ZnAlC (F-43m)

The starting structure is that of BeAlB (F-43m), with B replaced by C and Be replaced by Zn.

PBEsol: plane-wave DFT (our DFT code), gave the structure
MACE-MPA-0: machine-learned potential, relaxed for itself
optB88-vdW: plane-wave DFT (Quantum ESPRESSO), relaxed for itself

Computing times, on virtual CPUs of a shared Intel Xeon (Granite Rapids) server
Method | k-points | One run
PBEsol (our DFT code) | 12×12×12 | 12 s on 1 CPU
optB88-vdW (Quantum ESPRESSO) | 12×12×12 | not given
r2SCAN+SOC (our DFT code) | 12×12×12 | 95 s on 1 CPU
MACE-MPA-0 | n/a | under 1 s on 1 CPU
One run is the wall time to compute the 3-atom cell from scratch, at fixed geometry with those k-points, plus any analysis of its bands, orbitals and charges, which differs between methods.

A machine-learned potential finds that this structure, once disturbed, distorts and gains at least 442 meV per atom. The density of states is a broadened average over interpolated bands, and can be 20% or more from the value at the Fermi level itself. The formation energy's elemental references include diamond-cubic C. The Fermi velocity is from interpolated bands, which at times puts it 10 to 20% too low.

Property | PBEsol | MACE-MPA-0 | optB88-vdW
Formation energy (eV/atom) | 0.798 | 0.603 | 0.758
Volume per atom (Å³) | 12.00 | 12.18 | 12.50
Density of states at E_F (states/eV per atom) | 0.54 | n/a | 0.55
Highest phonon at Γ (cm⁻¹) | 270 | 224 | n/a
Mean Fermi velocity (10⁵ m/s) | 7.0 | n/a | 7.0

It has no band gap in PBEsol.

At 0 K, PBEsol finds it unstable against strain, though r2SCAN+SOC in our DFT code finds no imaginary vibration at the zone centre. In PBEsol it is unstable against its elements.

data_ZnAlC
_symmetry_space_group_name_H-M 'F-43m'
_symmetry_Int_Tables_number 216
_cell_length_a 5.242
_cell_length_b 5.242
_cell_length_c 5.242
_cell_angle_alpha 90
_cell_angle_beta 90
_cell_angle_gamma 90
loop_
_atom_site_label
_atom_site_fract_x
_atom_site_fract_y
_atom_site_fract_z
C1 0.25 0.25 0.75
Al1 0 0 0
Zn1 0 0 0.5